Crystal record: Pd2GeAl (C222)

This crystal was built from Sn2GeSi (C222; itself made from Sn by substitution) by replacing Sn by Pd, then replacing Si by Al.

How was it computed?
We optimised the atoms and lattice with plane-wave PBEsol in VASP, keeping the symmetry. For comparison we relaxed it with the machine-learned potential SevenNet-l3i5.

Computing times, on virtual CPUs of a shared Intel Xeon server
Method | k-points | One run
PBEsol (VASP) | 13×13×8 | 89 s on 1 CPU
LAK (VASP) | 13×13×8 | 7.1 min on 1 CPU
SevenNet-l3i5 | n/a | under 1 s on 1 CPU
One run is the wall time to compute the 4-atom cell from scratch, at fixed geometry with those k-points, plus any analysis of its bands, orbitals and charges, which differs between methods.

A machine-learned potential finds that this structure, once disturbed, distorts and gains at least 102 meV per atom. The Fermi velocity is from interpolated bands, which at times puts it 10 to 20% too low. The density of states is a broadened average over interpolated bands, and can be 20% or more from the value at the Fermi level itself.

What does the calculation predict?
Method | Formation energy (eV/atom) | Volume per atom (Å³) | Density of states at E_F (states/eV per atom) | Mean Fermi velocity (10⁵ m/s)
PBEsol | −0.445 | 15.11 | 0.45 | 5.9
SevenNet-l3i5 | −0.490 | 15.73 | n/a | n/a

It has no band gap in PBEsol.

What is known of its stability?
At 0 K, SevenNet-l3i5 finds it unstable, with imaginary vibration at the zone centre (down to 68i cm⁻¹).

Where are the atoms?
The crystal is orthorhombic (C222). Its primitive cell in extended XYZ format, in Å:
4
Lattice="1.461 -4.19 0 1.461 4.19 0 0 0 4.9363" pbc="T T T"
Al 1.461 0 0
Ge 0 0 2.468
Pd 0.731 2.095 3.707
Pd 0.731 -2.095 1.229